Relaxed structures: Au3Ag2In4

One point defect at a time was put into Au3Ag2In4: In-on-Ag antisite (10-fold site); In-on-Au antisite (next to 4 Ag and 4 In); Ag-on-Au antisite (next to 1 Ag and 7 In). The perfect cell has 36 atoms. Its lattice was held, and the atoms relaxed.

A neutral In-on-Ag antisite (10-fold site) in Au3Ag2In4 (P3m1), 36-atom cell, relaxed in r2SCAN:
{"group": "P3m1", "cell": {"a": 9.025, "c": 11.551}, "sites": [["Ag", "1c", "2/3", "1/3", 0.0867], ["Ag", "3d", 0.0002, 0.5001, 0.4251], ["Ag", "3d", 0.1661, 0.3322, 0.0892], ["Au", "1a", 0, 0, 0.6618], ["Au", "1b", "1/3", "2/3", 0.002], ["Au", "1c", "2/3", "1/3", 0.331], ["Au", "3d", 0.1652, 0.3304, 0.33], ["Au", "3d", 0.3313, 0.1657, 0.9959], ["Au", "3d", 0.5005, 0.0011, 0.6745], ["In", "1a", 0, 0, 0.4183], ["In", "1a", 0, 0, 0.921], ["In", "1b", "1/3", "2/3", 0.2458], ["In", "1b", "1/3", "2/3", 0.7586], ["In", "1c", "2/3", "1/3", 0.569], ["In", "3d", 0.1733, 0.3466, 0.5705], ["In", "3d", 0.33, 0.165, 0.7519], ["In", "3d", 0.3403, 0.1701, 0.238], ["In", "3d", 0.5, 0, 0.9268]]}

A neutral In-on-Ag antisite (10-fold site) in Au3Ag2In4 (P3m1), 36-atom cell, relaxed in PBEsol:
{"group": "P3m1", "cell": {"a": 8.961, "c": 11.441}, "sites": [["Ag", "1c", "2/3", "1/3", 0.0863], ["Ag", "3d", 0.0003, 0.5001, 0.4245], ["Ag", "3d", 0.1659, 0.3318, 0.0881], ["Au", "1a", 0, 0, 0.6614], ["Au", "1b", "1/3", "2/3", 0.0036], ["Au", "1c", "2/3", "1/3", 0.3307], ["Au", "3d", 0.1655, 0.3309, 0.329], ["Au", "3d", 0.3316, 0.1658, 0.9969], ["Au", "3d", 0.5006, 0.0012, 0.6743], ["In", "1a", 0, 0, 0.4173], ["In", "1a", 0, 0, 0.9222], ["In", "1b", "1/3", "2/3", 0.2467], ["In", "1b", "1/3", "2/3", 0.7595], ["In", "1c", "2/3", "1/3", 0.5685], ["In", "3d", 0.0002, 0.5001, 0.9278], ["In", "3d", 0.1737, 0.3474, 0.5695], ["In", "3d", 0.3296, 0.1648, 0.7525], ["In", "3d", 0.3406, 0.1703, 0.2388]]}

A neutral In-on-Au antisite (next to 4 Ag and 4 In) in Au3Ag2In4 (P3m1), 36-atom cell, relaxed in r2SCAN:
{"group": "P3m1", "cell": {"a": 9.025, "c": 11.551}, "sites": [["Ag", "1a", 0, 0, 0.0846], ["Ag", "1b", "1/3", "2/3", 0.4236], ["Ag", "3d", 0.0006, 0.5003, 0.088], ["Ag", "3d", 0.3334, 0.1667, 0.4273], ["Au", "1b", "1/3", "2/3", 0.6698], ["Au", "1c", "2/3", "1/3", 0.0004], ["Au", "3d", 0.1667, 0.3334, 0.9947], ["Au", "3d", 0.3354, 0.1677, 0.6737], ["Au", "3d", 0.5018, 0.0036, 0.3312], ["In", "1a", 0, 0, 0.3258], ["In", "1a", 0, 0, 0.5785], ["In", "1b", "1/3", "2/3", 0.924], ["In", "1c", "2/3", "1/3", 0.2423], ["In", "1c", "2/3", "1/3", 0.7555], ["In", "3d", 0.1672, 0.3344, 0.7523], ["In", "3d", 0.1778, 0.3555, 0.2363], ["In", "3d", 0.3345, 0.1673, 0.9261], ["In", "3d", 0.5002, 0.0005, 0.5689]]}

A neutral In-on-Au antisite (next to 4 Ag and 4 In) in Au3Ag2In4 (P3m1), 36-atom cell, relaxed in PBEsol:
{"group": "P3m1", "cell": {"a": 8.961, "c": 11.441}, "sites": [["Ag", "1a", 0, 0, 0.083], ["Ag", "1b", "1/3", "2/3", 0.4229], ["Ag", "3d", 0.0001, 0.5, 0.0873], ["Ag", "3d", 0.3324, 0.1662, 0.4264], ["Au", "1b", "1/3", "2/3", 0.6698], ["Au", "1c", "2/3", "1/3", 0.0006], ["Au", "3d", 0.1667, 0.3334, 0.9965], ["Au", "3d", 0.335, 0.1675, 0.673], ["Au", "3d", 0.5023, 0.0046, 0.3309], ["In", "1a", 0, 0, 0.3236], ["In", "1a", 0, 0, 0.5766], ["In", "1b", "1/3", "2/3", 0.9253], ["In", "1c", "2/3", "1/3", 0.2425], ["In", "1c", "2/3", "1/3", 0.7555], ["In", "3d", 0.1671, 0.3343, 0.7533], ["In", "3d", 0.1784, 0.3569, 0.2378], ["In", "3d", 0.3343, 0.1671, 0.9267], ["In", "3d", 0.5, 0, 0.5683]]}

A neutral Ag-on-Au antisite (next to 1 Ag and 7 In) in Au3Ag2In4 (P3m1), 36-atom cell, relaxed in r2SCAN:
{"group": "P3m1", "cell": {"a": 9.025, "c": 11.551}, "sites": [["Ag", "1a", 0, 0, 0.425], ["Ag", "1a", 0, 0, 0.6686], ["Ag", "1c", "2/3", "1/3", 0.0879], ["Ag", "3d", 0.1668, 0.3335, 0.088], ["Ag", "3d", 0.5, 0, 0.424], ["Au", "1b", "1/3", "2/3", 0.9981], ["Au", "1c", "2/3", "1/3", 0.3296], ["Au", "3d", 0.1666, 0.3331, 0.3292], ["Au", "3d", 0.333, 0.1665, 0.9987], ["Au", "3d", 0.5001, 0.0002, 0.6716], ["In", "1a", 0, 0, 0.9239], ["In", "1b", "1/3", "2/3", 0.2431], ["In", "1b", "1/3", "2/3", 0.7532], ["In", "1c", "2/3", "1/3", 0.5686], ["In", "3d", 0.1676, 0.3353, 0.568], ["In", "3d", 0.3328, 0.1664, 0.753], ["In", "3d", 0.3337, 0.1668, 0.2432], ["In", "3d", 0.5002, 0.0003, 0.9249]]}

A neutral Ag-on-Au antisite (next to 1 Ag and 7 In) in Au3Ag2In4 (P3m1), 36-atom cell, relaxed in PBEsol:
{"group": "P3m1", "cell": {"a": 8.961, "c": 11.441}, "sites": [["Ag", "1a", 0, 0, 0.4239], ["Ag", "1a", 0, 0, 0.6686], ["Ag", "1c", "2/3", "1/3", 0.0869], ["Ag", "3d", 0.1668, 0.3335, 0.0872], ["Ag", "3d", 0.5, 0, 0.4231], ["Au", "1b", "1/3", "2/3", 0.9995], ["Au", "1c", "2/3", "1/3", 0.3287], ["Au", "3d", 0.1666, 0.3331, 0.3285], ["Au", "3d", 0.333, 0.1665, 0.9999], ["Au", "3d", 0.5001, 0.0002, 0.671], ["In", "1a", 0, 0, 0.9251], ["In", "1b", "1/3", "2/3", 0.2442], ["In", "1b", "1/3", "2/3", 0.7538], ["In", "1c", "2/3", "1/3", 0.5676], ["In", "3d", 0.1673, 0.3346, 0.5672], ["In", "3d", 0.3326, 0.1663, 0.7536], ["In", "3d", 0.3336, 0.1668, 0.2442], ["In", "3d", 0.5001, 0.0003, 0.9259]]}
